Relaxed structures from a DFT study of interstitial Cr in BN (F-43m)

They can include metastable forms and reference structures, such as a clean host or a free molecule. Learned potentials proposed many of the starting structures, and made any amorphous part.

A periodic cell (B64CrN64, charge +2, net moment 2 μB), relaxed in r2SCAN with forces of up to 0.19 eV/Å left:
129
Lattice="-7.2194 0 7.2194 0 7.2194 7.2194 -7.2194 7.2194 0" pbc="T T T"
B -1.776 1.774 0.032
B -5.423 5.43 0.035
B -7.209 7.211 0.012
B -3.571 3.555 0.063
B -3.597 1.807 1.807
B -5.411 3.607 1.815
B -1.79 3.593 1.826
B -7.211 5.414 1.812
B -3.605 5.405 1.822
B -9.008 7.214 1.811
B -5.412 7.211 1.814
B -7.209 9.013 1.815
N -2.7 2.7 2.713
N -4.509 4.505 2.711
N -6.311 6.311 2.712
N -8.114 8.114 2.715
B -3.603 0.042 3.577
B -5.416 1.815 3.607
B -7.203 3.604 3.619
B -3.605 3.603 3.615
B -8.974 5.425 3.599
B -5.409 5.409 3.616
B -1.804 5.406 3.619
B -7.212 7.214 3.612
B -3.605 7.202 3.62
B -9.025 9.014 3.614
B -5.421 8.99 3.596
B -7.241 10.803 3.615
N -4.512 2.703 4.511
N -6.311 4.506 4.517
N -2.707 4.507 4.516
N -8.114 6.312 4.516
N -4.509 6.312 4.518
N -9.931 8.113 4.511
N -6.316 8.116 4.516
N -8.135 9.907 4.519
B -7.201 1.792 5.431
B -3.614 1.801 5.415
B -5.408 3.603 5.422
B -7.203 5.406 5.42
B -3.605 5.409 5.421
B -9.015 7.223 5.404
B -5.411 7.21 5.417
B -1.791 7.199 5.432
B -7.251 8.991 5.414
B -9.036 10.822 5.422
B -7.242 12.63 5.442
B -8.926 3.537 5.486
B -3.572 8.963 5.468
B -5.563 10.71 5.543
B -10.56 5.282 5.661
N -6.306 2.697 6.327
N -8.092 4.494 6.342
N -4.512 4.511 6.32
N -9.891 6.327 6.349
N -6.318 6.317 6.313
N -2.7 6.311 6.324
N -11.733 8.108 6.31
N -8.137 8.112 6.315
N -4.507 8.113 6.328
N -9.936 9.922 6.32
N -8.135 11.723 6.336
N -6.361 9.871 6.371
B -7.202 3.594 7.233
B -3.615 3.61 7.223
B -5.416 5.419 7.209
B -10.844 7.225 7.234
B -7.227 7.217 7.208
B -3.597 7.218 7.218
B -12.632 9.016 7.227
B -9.041 9.024 7.219
B -5.411 9.003 7.241
B -9.025 12.631 7.23
B -8.984 5.395 7.263
B -7.252 10.83 7.254
N -8.106 2.694 8.138
N -9.909 4.497 8.14
N -6.337 4.516 8.105
N -11.726 6.311 8.13
N -8.136 6.319 8.114
N -4.512 6.348 8.092
N -13.527 8.112 8.131
N -9.939 8.12 8.123
N -6.332 8.138 8.104
N -2.695 8.111 8.132
N -11.733 9.933 8.133
N -8.138 9.927 8.131
N -4.507 9.914 8.129
N -9.931 11.732 8.128
N -6.317 11.726 8.127
N -8.113 13.528 8.129
B -5.446 3.628 9.002
B -7.259 5.415 8.989
B -3.602 5.449 8.982
B -9.041 7.217 9.026
B -5.419 7.283 8.961
B -10.844 9.01 9.019
B -7.227 9.036 9.026
B -9.015 10.84 9.02
N -6.431 6.415 9.828
N -11.852 11.884 9.787
N -8.116 4.51 9.931
N -9.924 6.31 9.931
N -11.725 8.112 9.932
N -8.136 8.128 9.922
N -4.512 8.15 9.894
N -13.525 9.93 9.94
N -9.89 9.892 9.915
N -6.319 9.929 9.925
N -8.113 11.726 9.93
N -9.924 13.527 9.935
B -5.455 5.723 10.522
B -7.259 7.254 10.83
B -8.983 8.98 10.849
B -10.562 10.582 10.956
N -11.851 13.675 11.579
N -8.116 6.312 11.732
N -9.908 8.102 11.745
N -6.337 8.137 11.726
N -8.092 9.899 11.748
Cr -11.722 11.804 11.656
N -11.702 9.839 11.76
N -13.62 11.661 11.804
N -9.781 11.665 11.796
B -5.446 7.242 12.616
N -8.106 8.105 13.548
N -13.525 13.522 13.532
N -9.897 9.894 13.567
N -11.706 11.699 13.622

A periodic cell (B64CrN64), relaxed in r2SCAN with forces of up to 0.11 eV/Å left:
129
Lattice="-7.2194 0 7.2194 0 7.2194 7.2194 -7.2194 7.2194 0" pbc="T T T"
B -1.79 1.794 0.017
B -3.603 3.575 0.044
B -5.423 5.438 0.037
B -3.606 1.814 1.801
B -5.419 3.612 1.81
B -1.794 3.606 1.82
B -7.223 5.42 1.812
B -3.608 5.412 1.812
B -9.014 7.221 1.81
B -5.412 7.22 1.808
N -2.705 2.709 2.708
N -4.513 4.512 2.708
N -6.317 6.318 2.711
N -8.113 8.127 2.71
B -3.602 0.044 3.579
B -7.216 3.608 3.613
B -3.608 3.609 3.612
B -9.005 5.413 3.609
B -5.415 5.415 3.612
B -1.803 5.413 3.614
B -7.216 7.224 3.612
B -3.603 7.209 3.61
B -9.027 9.021 3.615
B -7.244 10.819 3.641
N -4.515 2.708 4.508
N -6.317 4.511 4.512
N -2.71 4.512 4.513
N -8.119 6.318 4.511
N -4.512 6.317 4.511
N -9.925 8.129 4.505
N -6.316 8.122 4.513
N -8.149 9.905 4.518
B -7.21 1.799 5.418
B -3.614 1.803 5.412
B -5.413 3.608 5.417
B -1.819 3.606 5.424
B -7.216 5.413 5.416
B -3.609 5.416 5.418
B -0.043 5.42 5.434
B -9.026 7.223 5.402
B -5.415 7.222 5.414
B -1.795 7.209 5.418
B -7.243 9.005 5.413
B -3.589 8.978 5.437
B -8.965 3.566 5.455
B -10.66 5.308 5.617
B -5.666 10.865 5.578
N -6.311 2.705 6.318
N -8.101 4.501 6.333
N -4.515 4.516 6.314
N -9.905 6.329 6.34
N -6.323 6.322 6.308
N -2.706 6.319 6.317
N -11.735 8.118 6.305
N -8.136 8.114 6.313
N -4.51 8.116 6.322
N -9.939 9.925 6.318
N -8.158 11.735 6.346
N -6.359 9.876 6.372
B -7.211 3.608 7.226
B -3.614 3.615 7.223
B -9.002 5.403 7.245
B -5.419 5.428 7.209
B -1.815 5.416 7.229
B -14.429 7.221 7.222
B -10.845 7.226 7.222
B -7.229 7.219 7.209
B -3.607 7.229 7.21
B -12.631 9.026 7.222
B -9.039 9.024 7.215
B -5.413 9.013 7.229
B -7.261 10.833 7.254
N -8.11 2.706 8.132
N -9.916 4.503 8.138
N -6.34 4.523 8.096
N -11.734 6.324 8.133
N -8.136 6.319 8.112
N -4.511 6.358 8.079
N -13.53 8.125 8.127
N -9.935 8.119 8.112
N -6.332 8.137 8.104
N -2.698 8.122 8.125
N -11.733 9.936 8.123
N -8.138 9.927 8.126
N -4.513 9.918 8.132
N -9.925 11.739 8.114
N -6.331 11.736 8.134
N -8.117 13.54 8.124
B -5.429 3.659 9.007
B -7.246 5.419 9.005
B -3.601 5.446 8.978
B -9.036 7.217 9.02
B -5.425 7.27 8.973
B -14.422 9.035 9.039
B -10.837 9.014 9.01
B -7.228 9.031 9.022
B -9.023 10.838 9.016
N -11.816 11.898 9.745
N -8.122 4.513 9.931
N -9.926 6.312 9.924
N -6.406 6.388 9.854
N -11.726 8.102 9.911
N -8.131 8.123 9.916
N -4.512 8.162 9.888
N -13.516 9.948 9.946
N -9.882 9.893 9.887
N -6.324 9.933 9.92
N -8.12 11.731 9.925
N -9.917 13.539 9.924
B -5.341 5.702 10.536
B -7.245 7.238 10.823
B -12.606 9.003 10.821
B -8.993 8.989 10.833
B -5.419 9.034 10.819
B -10.634 10.571 10.928
N -11.814 13.703 11.566
N -8.129 6.322 11.732
N -9.9 8.091 11.737
N -6.339 8.143 11.721
N -11.62 9.767 11.685
N -8.099 9.906 11.739
Cr -11.773 11.745 11.68
N -9.801 11.669 11.78
N -13.711 11.653 11.861
B -5.43 7.237 12.589
N -8.112 8.117 13.542
N -13.53 13.536 13.528
N -9.912 9.907 13.557
N -11.73 11.724 13.667

A periodic cell (B64CrN64, charge -2), relaxed in r2SCAN with forces of up to 0.20 eV/Å left:
129
Lattice="-7.2194 0 7.2194 0 7.2194 7.2194 -7.2194 7.2194 0" pbc="T T T"
B -1.816 1.813 0.006
B -1.81 0.016 1.802
B -1.817 3.617 1.808
B -3.611 5.399 1.797
N -2.715 2.716 2.701
N -4.517 4.507 2.702
N -6.318 6.32 2.707
N -8.117 8.135 2.705
B -3.611 0.042 3.593
B -1.819 1.81 3.607
B -3.615 3.608 3.599
B -5.411 5.41 3.601
B -1.806 5.411 3.612
B -7.213 7.229 3.609
B -3.602 7.209 3.607
B -7.234 10.824 3.658
N -4.518 2.707 4.508
N -6.311 4.511 4.505
N -2.715 4.51 4.514
N -8.11 6.323 4.501
N -4.512 6.316 4.51
N -9.922 8.136 4.501
N -6.316 8.124 4.513
N -8.154 9.905 4.517
B -3.616 1.797 5.407
B -8.953 3.571 5.431
B -5.414 3.606 5.413
B -1.821 3.604 5.425
B -7.206 5.414 5.414
B -3.611 5.417 5.416
B -0.043 5.415 5.438
B -9.025 7.229 5.402
B -5.411 7.231 5.42
B -1.8 7.212 5.417
B -7.249 8.998 5.425
B -3.593 8.992 5.439
B -10.375 5.102 5.73
B -5.699 10.882 5.676
N -6.306 2.701 6.318
N -8.065 4.504 6.326
N -4.515 4.514 6.316
N -6.316 6.324 6.309
N -2.711 6.319 6.317
N -9.86 6.361 6.335
N -11.734 8.114 6.305
N -8.139 8.11 6.313
N -4.512 8.119 6.324
N -9.943 9.921 6.319
N -6.405 9.836 6.382
N -8.171 11.732 6.351
B -10.588 3.954 6.879
B -7.224 0.008 7.216
B -7.204 3.614 7.224
B -3.615 3.611 7.226
B -8.999 5.42 7.239
B -5.418 5.429 7.214
B -1.82 5.418 7.231
B -10.837 7.2 7.2
B -7.228 7.218 7.222
B -3.615 7.241 7.213
B -12.629 9.019 7.22
B -9.04 9.012 7.217
B -5.415 9.029 7.267
B -7.27 10.818 7.265
B -5.48 12.64 7.26
N -8.116 2.714 8.127
N -9.894 4.544 8.148
N -6.329 4.521 8.108
N -11.741 6.313 8.119
N -8.111 6.324 8.126
N -4.514 6.354 8.085
N -13.534 8.129 8.126
N -9.937 8.109 8.111
N -6.349 8.112 8.117
N -2.711 8.134 8.118
N -11.732 9.932 8.125
N -8.15 9.914 8.134
N -9.93 11.737 8.117
N -8.129 13.548 8.124
N -4.595 9.862 8.184
N -6.375 11.733 8.165
B -5.418 3.662 9.025
B -7.24 5.419 9.019
B -3.605 5.448 8.99
B -12.629 7.214 9.019
B -9.032 7.209 9.02
B -5.431 7.264 8.991
B -14.428 9.043 9.037
B -10.833 9.006 9.01
B -7.23 9.018 9.03
B -3.657 9.059 8.997
B -9.024 10.832 9.018
B -5.415 10.795 9.007
B -7.233 12.631 9.034
N -11.795 11.885 9.777
N -8.122 4.511 9.937
N -9.93 6.31 9.924
N -6.398 6.372 9.874
N -11.729 8.102 9.909
N -8.134 8.113 9.922
N -4.514 8.149 9.905
N -9.885 9.886 9.883
N -6.341 9.923 9.937
N -13.515 9.95 9.95
N -8.116 11.731 9.916
N -9.916 13.55 9.915
B -5.322 5.698 10.577
B -7.243 7.229 10.832
B -12.601 9.015 10.833
B -8.994 8.987 10.832
B -5.425 9.024 10.818
B -7.214 10.817 10.826
B -8.999 12.632 10.802
B -10.641 10.599 10.919
N -11.805 13.709 11.579
N -8.137 6.318 11.735
N -9.903 8.087 11.733
N -6.341 8.135 11.729
N -11.614 9.78 11.686
N -8.082 9.898 11.725
N -9.754 11.663 11.683
Cr -11.744 11.781 11.756
N -13.702 11.648 11.876
B -5.421 7.219 12.59
B -7.211 9.014 12.633
N -8.121 8.123 13.541
N -9.886 9.898 13.511
N -13.562 13.551 13.535
N -12.002 11.65 13.698

A periodic cell (B64CrN64, charge -2, net moment 2 μB), relaxed in r2SCAN with forces of up to 0.19 eV/Å left:
129
Lattice="-7.2194 0 7.2194 0 7.2194 7.2194 -7.2194 7.2194 0" pbc="T T T"
B -1.801 1.801 0.011
B -3.599 3.601 0.02
B -5.434 5.429 0.027
B -3.612 1.817 1.798
B -1.801 3.613 1.822
B -7.224 5.416 1.817
B -3.606 5.413 1.812
B -9.019 7.224 1.806
N -2.707 2.711 2.711
N -4.517 4.513 2.707
N -6.316 6.319 2.71
N -8.114 8.128 2.71
B -3.607 0.035 3.583
B -7.215 3.604 3.613
B -3.612 3.611 3.61
B -9.013 5.418 3.61
B -5.419 5.418 3.614
B -7.213 7.222 3.618
B -3.6 7.209 3.61
B -9.027 9.022 3.616
B -7.231 10.825 3.648
N -4.516 2.709 4.506
N -6.317 4.513 4.51
N -2.713 4.513 4.511
N -8.115 6.324 4.511
N -4.515 6.316 4.51
N -9.926 8.131 4.503
N -6.318 8.117 4.512
N -8.147 9.907 4.52
B -7.207 1.804 5.406
B -3.613 1.799 5.411
B -8.98 3.573 5.432
B -5.417 3.61 5.414
B -1.82 3.607 5.425
B -7.217 5.415 5.418
B -3.612 5.419 5.416
B -0.038 5.421 5.428
B -9.034 7.222 5.41
B -5.419 7.223 5.415
B -1.803 7.208 5.408
B -7.233 9.004 5.417
B -3.596 8.988 5.414
B -5.676 10.93 5.642
B -10.55 5.189 5.704
N -6.309 2.707 6.316
N -8.091 4.505 6.332
N -4.517 4.517 6.313
N -9.898 6.346 6.347
N -6.325 6.324 6.311
N -2.709 6.318 6.315
N -11.734 8.117 6.301
N -8.135 8.116 6.312
N -4.515 8.112 6.324
N -9.938 9.924 6.317
N -8.16 11.735 6.345
N -6.364 9.872 6.373
B -7.213 0.007 7.216
B -5.412 1.808 7.22
B -7.211 3.618 7.223
B -3.613 3.614 7.226
B -9.024 5.399 7.224
B -5.422 5.43 7.21
B -1.817 5.416 7.227
B -10.834 7.221 7.214
B -7.234 7.221 7.214
B -3.615 7.23 7.209
B -9.038 9.019 7.22
B -5.418 9.014 7.227
B -7.253 10.827 7.252
N -8.113 2.712 8.129
N -6.339 4.525 8.098
N -11.735 6.323 8.13
N -8.134 6.319 8.114
N -4.515 6.359 8.078
N -13.53 8.128 8.123
N -9.936 8.117 8.109
N -6.334 8.135 8.106
N -2.704 8.124 8.121
N -11.734 9.936 8.118
N -8.138 9.925 8.123
N -4.515 9.917 8.132
N -9.926 11.741 8.11
N -6.337 11.736 8.144
N -8.118 13.54 8.121
N -9.919 4.508 8.151
B -5.42 3.664 9.015
B -7.248 5.424 9.003
B -3.606 5.439 8.986
B -12.628 7.219 9.025
B -9.033 7.221 9.018
B -5.431 7.268 8.976
B -14.424 9.04 9.036
B -10.827 9.023 9.006
B -7.235 9.027 9.023
B -9.031 10.828 9.014
B -5.423 10.829 9.027
N -11.817 11.9 9.744
N -8.122 4.516 9.933
N -9.926 6.313 9.921
N -6.413 6.388 9.853
N -11.727 8.101 9.905
N -8.133 8.124 9.918
N -4.514 8.164 9.885
N -13.521 9.949 9.941
N -9.876 9.884 9.855
N -6.325 9.931 9.917
N -8.118 11.733 9.922
N -9.916 13.547 9.915
B -5.34 5.698 10.536
B -9.024 5.417 10.829
B -7.25 7.243 10.818
B -12.61 9.013 10.826
B -9.029 9.03 10.849
B -5.423 9.033 10.815
B -10.525 10.467 11.032
N -11.817 13.698 11.554
N -8.133 6.323 11.728
N -9.907 8.074 11.735
N -6.337 8.141 11.717
N -11.648 9.748 11.677
N -8.08 9.909 11.735
Cr -11.75 11.743 11.678
N -9.767 11.705 11.757
N -13.702 11.665 11.857
B -5.42 7.224 12.577
N -8.116 8.122 13.535
N -13.536 13.544 13.526
N -9.917 9.903 13.554
N -11.784 11.705 13.672

A periodic cell (B64CrN64, charge -1, net moment 1 μB), relaxed in r2SCAN with forces of up to 0.28 eV/Å left:
129
Lattice="-7.2194 0 7.2194 0 7.2194 7.2194 -7.2194 7.2194 0" pbc="T T T"
B -1.795 1.798 0.012
B -3.602 3.597 0.024
B -5.439 5.431 0.033
B -3.61 1.818 1.799
B -5.42 3.612 1.809
B -1.798 3.612 1.822
B -7.223 5.417 1.815
B -3.608 5.411 1.812
B -9.017 7.224 1.81
N -2.705 2.71 2.709
N -4.516 4.512 2.709
N -6.317 6.319 2.711
N -8.113 8.128 2.71
B -3.607 0.038 3.583
B -7.217 3.607 3.61
B -3.61 3.61 3.61
B -5.416 5.416 3.611
B -1.803 5.414 3.611
B -7.215 7.227 3.614
B -9.029 9.02 3.616
B -7.233 10.823 3.65
N -4.516 2.709 4.507
N -6.317 4.512 4.51
N -2.71 4.512 4.513
N -8.12 6.318 4.509
N -4.511 6.318 4.51
N -9.926 8.128 4.503
N -6.313 8.125 4.512
N -8.148 9.905 4.518
B -7.211 1.799 5.413
B -3.615 1.798 5.41
B -5.414 3.609 5.415
B -7.217 5.413 5.417
B -3.61 5.417 5.416
B -0.042 5.423 5.432
B -9.035 7.221 5.408
B -5.415 7.227 5.414
B -1.796 7.211 5.415
B -7.236 9.007 5.419
B -3.593 8.985 5.428
B -9.037 10.825 5.425
B -8.973 3.577 5.452
B -10.569 5.191 5.715
B -5.694 10.935 5.653
N -6.311 2.704 6.317
N -8.095 4.502 6.329
N -4.515 4.516 6.313
N -9.896 6.338 6.348
N -6.322 6.323 6.306
N -2.707 6.32 6.315
N -11.736 8.115 6.302
N -8.136 8.114 6.311
N -4.511 8.119 6.319
N -9.939 9.923 6.316
N -8.162 11.737 6.346
N -6.368 9.873 6.377
B -7.212 3.613 7.223
B -3.614 3.612 7.222
B -9.019 5.4 7.232
B -5.421 5.428 7.208
B -1.815 5.416 7.229
B -14.429 7.224 7.219
B -10.838 7.219 7.213
B -7.231 7.22 7.21
B -3.61 7.233 7.208
B -12.629 9.023 7.218
B -9.038 9.019 7.214
B -5.419 9.017 7.226
B -7.257 10.831 7.253
N -8.111 2.708 8.131
N -9.92 4.505 8.149
N -6.339 4.522 8.097
N -11.736 6.323 8.132
N -8.131 6.317 8.115
N -4.512 6.359 8.076
N -13.53 8.127 8.126
N -9.935 8.117 8.11
N -6.332 8.135 8.104
N -2.7 8.125 8.123
N -11.732 9.934 8.121
N -8.141 9.924 8.126
N -4.514 9.918 8.132
N -9.927 11.739 8.113
N -6.338 11.736 8.146
N -8.118 13.542 8.123
B -5.425 3.662 9.011
B -7.247 5.42 9.006
B -3.605 5.444 8.982
B -12.629 7.219 9.026
B -9.035 7.215 9.016
B -5.427 7.27 8.975
B -14.422 9.038 9.04
B -10.833 9.011 9.009
B -7.229 9.03 9.02
B -9.021 10.837 9.014
N -11.815 11.896 9.749
N -8.121 4.512 9.934
N -9.927 6.313 9.924
N -6.407 6.386 9.852
N -11.726 8.102 9.907
N -8.129 8.121 9.914
N -4.512 8.164 9.885
N -13.514 9.949 9.946
N -9.877 9.889 9.877
N -6.324 9.93 9.92
N -8.116 11.732 9.921
N -9.917 13.542 9.919
B -5.344 5.698 10.545
B -10.821 7.213 10.826
B -7.244 7.237 10.821
B -12.597 9.012 10.825
B -8.993 8.989 10.828
B -5.419 9.032 10.817
B -9.011 12.625 10.823
B -10.62 10.581 10.922
N -11.819 13.703 11.554
N -8.133 6.325 11.73
N -9.898 8.088 11.734
N -6.34 8.143 11.719
N -11.601 9.769 11.668
N -8.096 9.903 11.735
N -9.787 11.655 11.738
Cr -11.764 11.753 11.695
N -13.711 11.664 11.859
B -5.423 7.227 12.58
N -8.113 8.119 13.541
N -13.536 13.544 13.527
N -9.914 9.902 13.551
N -11.783 11.708 13.678

A periodic cell (B64CrN64, charge +3, net moment 3 μB), relaxed in r2SCAN with forces of up to 0.27 eV/Å left:
129
Lattice="-7.2194 0 7.2194 0 7.2194 7.2194 -7.2194 7.2194 0" pbc="T T T"
B -0.01 0.009 0.01
B -1.796 1.796 0.013
B -3.581 3.58 0.047
B -5.447 5.443 0.049
B -1.797 0.009 1.798
B -3.601 1.806 1.81
B -0.011 1.796 1.797
B -5.412 3.611 1.818
B -1.81 3.6 1.807
B -7.217 5.425 1.809
B -3.612 5.413 1.817
B -5.425 7.218 1.808
N -2.708 2.707 2.707
N -4.513 4.513 2.707
N -6.317 6.319 2.707
N -8.122 8.122 2.705
B -3.58 0.046 3.588
B -5.413 1.815 3.613
B -1.806 1.809 3.602
B -7.208 3.61 3.614
B -3.612 3.612 3.612
B -0.049 3.581 3.579
B -8.978 5.442 3.58
B -5.414 5.414 3.613
B -1.819 5.414 3.612
B -7.218 7.217 3.603
B -3.611 7.209 3.613
B -5.442 8.981 3.585
N -4.512 2.708 4.512
N -6.317 4.513 4.511
N -2.709 4.513 4.511
N -8.118 6.323 4.511
N -4.513 6.319 4.511
N -9.917 8.133 4.511
N -6.323 8.117 4.51
N -8.126 9.922 4.51
B -5.439 0.046 5.447
B -7.216 1.805 5.426
B -3.611 1.819 5.415
B -8.979 3.58 5.446
B -5.414 3.611 5.414
B -1.816 3.613 5.413
B -7.209 5.414 5.413
B -3.612 5.415 5.414
B -0.046 5.446 5.441
B -5.414 7.21 5.414
B -1.806 7.215 5.426
B -8.989 7.257 5.405
B -7.249 8.995 5.404
B -3.579 8.976 5.448
B -10.683 5.603 5.565
B -5.54 10.665 5.588
N -6.318 2.707 6.316
N -8.118 4.511 6.321
N -4.513 4.513 6.315
N -6.317 6.317 6.314
N -2.708 6.317 6.317
N -11.733 8.133 6.327
N -8.121 8.126 6.317
N -4.51 8.115 6.325
N -9.928 9.931 6.316
N -8.128 11.733 6.321
N -9.865 6.379 6.378
N -6.374 9.872 6.373
B -5.425 1.809 7.22
B -7.219 3.6 7.216
B -3.613 3.613 7.21
B -5.415 5.414 7.207
B -1.807 5.426 7.219
B -7.215 7.216 7.214
B -3.601 7.216 7.22
B -9.029 9.033 7.216
B -8.995 5.403 7.251
B -10.841 7.257 7.257
B -5.404 8.99 7.255
B -7.251 10.844 7.253
N -8.123 2.706 8.121
N -9.922 4.511 8.126
N -6.328 4.512 8.111
N -11.732 6.324 8.127
N -8.126 6.32 8.117
N -4.514 6.325 8.114
N -13.54 8.122 8.122
N -9.926 8.126 8.123
N -6.319 8.123 8.121
N -2.706 8.121 8.122
N -11.734 9.922 8.116
N -8.123 9.929 8.121
N -4.511 9.918 8.128
N -9.922 11.734 8.115
N -6.324 11.733 8.13
N -8.122 13.539 8.122
B -5.448 3.58 8.977
B -7.261 5.404 8.984
B -3.585 5.445 8.981
B -9.031 7.216 9.03
B -5.405 7.253 8.993
B -10.841 8.994 8.995
B -7.215 9.031 9.03
B -8.993 10.843 8.993
N -11.753 11.745 9.833
N -8.133 4.512 9.915
N -9.929 6.317 9.926
N -6.381 6.378 9.862
N -11.733 8.117 9.921
N -8.122 8.123 9.925
N -4.512 8.126 9.922
N -13.539 9.924 9.924
N -9.87 9.871 9.868
N -6.316 9.928 9.928
N -8.113 11.732 9.919
N -9.927 13.539 9.926
B -5.609 5.522 10.636
B -10.655 10.662 10.704
B -7.252 7.253 10.841
B -8.99 8.989 10.842
N -8.13 6.325 11.73
N -9.918 8.114 11.734
N -6.322 8.126 11.732
N -11.726 9.844 11.737
N -8.115 9.917 11.733
N -13.631 11.744 11.713
Cr -11.737 11.746 11.728
N -9.837 11.723 11.723
N -11.708 13.631 11.758
N -8.123 8.122 13.538
N -9.925 9.923 13.538
N -13.538 13.538 13.537
N -11.741 11.725 13.627

A periodic cell (B64CrN64, charge +3, net moment 3 μB), relaxed in r2SCAN with forces of up to 0.30 eV/Å left:
129
Lattice="-7.2194 0 7.2194 0 7.2194 7.2194 -7.2194 7.2194 0" pbc="T T T"
B -1.786 1.765 0.034
B -3.627 3.612 0.024
B -7.207 7.207 0.003
B -1.781 0.014 1.789
B -3.589 1.794 1.815
B -5.351 3.609 1.752
B -1.793 3.604 1.814
B -7.177 5.445 1.76
N -2.69 2.696 2.707
N -4.479 4.502 2.683
N -6.306 6.31 2.708
N -8.109 8.112 2.712
B -6.936 3.596 3.342
B -3.623 0.009 3.631
B -5.373 1.762 3.624
B -3.585 3.596 3.609
B -5.356 5.423 3.576
B -1.799 5.404 3.617
B -7.18 7.247 3.599
B -3.612 7.196 3.603
B -9.013 9.023 3.616
B -5.419 9.012 3.6
B -7.215 10.822 3.617
N -6.186 4.415 4.403
N -4.486 2.678 4.51
N -2.703 4.5 4.513
N -4.511 6.305 4.513
N -9.923 8.117 4.519
N -6.308 8.117 4.517
N -8.115 9.916 4.516
Cr -8.031 4.441 4.609
N -8.113 6.377 4.558
B -5.368 3.564 5.417
B -3.6 5.399 5.415
B -12.633 7.213 5.429
B -5.386 7.233 5.409
B -1.803 7.189 5.42
B -10.819 9.017 5.427
B -7.216 9.028 5.42
B -3.663 8.955 5.407
B -9.017 10.821 5.417
B -5.421 10.82 5.417
B -7.216 12.623 5.418
B -10.86 5.426 5.452
B -9.064 7.266 5.459
B -7.262 5.726 5.747
N -6.322 2.708 6.311
N -4.51 4.501 6.315
N -9.929 6.316 6.329
N -2.705 6.299 6.321
N -11.73 8.118 6.32
N -8.122 8.129 6.337
N -4.513 8.103 6.323
N -9.922 9.92 6.321
N -6.31 9.917 6.319
N -8.115 11.72 6.32
N -6.24 6.388 6.389
N -8.037 4.622 6.456
B -12.627 5.418 7.217
B -10.84 7.226 7.234
B -3.596 7.199 7.224
B -12.629 9.015 7.226
B -9.033 9.026 7.229
B -5.41 9.02 7.221
B -10.826 10.812 7.219
B -7.213 10.822 7.213
B -9.016 12.619 7.214
B -7.176 3.604 7.27
B -9.048 5.449 7.286
B -5.376 5.395 7.256
B -7.228 7.273 7.29
N -8.114 2.703 8.121
N -9.92 4.505 8.122
N -6.293 4.511 8.146
N -11.725 6.312 8.122
N -4.498 6.305 8.133
N -13.53 8.113 8.121
N -9.927 8.116 8.127
N -6.305 8.12 8.136
N -2.697 8.105 8.13
N -11.731 9.918 8.122
N -8.115 9.915 8.124
N -4.492 9.913 8.115
N -9.922 11.718 8.123
N -6.299 11.726 8.112
N -8.113 13.528 8.12
N -8.121 6.336 8.157
B -10.814 5.414 9.023
B -3.624 5.391 9.007
B -12.621 7.221 9.018
B -9.031 7.218 9.044
B -5.404 7.204 9.041
B -14.424 9.018 9.025
B -10.839 9.005 9.014
B -7.22 8.991 9.004
B -12.631 10.812 9.032
B -9.04 10.789 8.992
B -7.211 5.41 9.052
N -8.115 4.504 9.932
N -9.923 6.307 9.929
N -6.308 6.311 9.938
N -11.73 8.111 9.925
N -8.117 8.114 9.93
N -4.494 8.104 9.933
N -6.245 9.848 9.852
N -13.534 9.917 9.929
N -9.928 9.909 9.923
N -11.731 11.718 9.927
N -8.088 11.719 9.869
N -9.949 13.558 9.897
B -9.136 12.727 10.711
B -7.215 7.205 10.84
B -9.06 8.954 10.801
B -10.88 10.78 10.788
B -12.636 12.624 10.839
N -8.116 6.307 11.734
N -9.946 8.087 11.732
N -6.313 8.116 11.737
N -11.74 9.903 11.728
N -13.529 11.722 11.736
N -9.982 11.688 11.736
N -11.725 13.527 11.741
N -8.21 9.798 11.796
B -9.324 10.522 12.587
B -7.212 8.973 12.674
N -11.729 11.723 13.541
N -13.531 13.528 13.538
N -8.123 8.095 13.553
N -9.99 9.856 13.598
